Relaxed structures: Ca

In pure Ca at 8 GPa, every Ca atom was replaced by Cd or La. Each began in the structure of Ca, and the atoms and the lattice relaxed at 8 GPa within its symmetry.

Cd (Fm-3m), at 8 GPa, relaxed in PBE (Quantum ESPRESSO):
{"group": "Fm-3m", "cell": {"a": 4.317}, "sites": [["Cd", "4a", 0, 0, 0]]}

La (Fm-3m), at 8 GPa, relaxed in PBE (Quantum ESPRESSO) (doubtful):
{"group": "Fm-3m", "cell": {"a": 4.922}, "sites": [["La", "4a", 0, 0, 0]]}
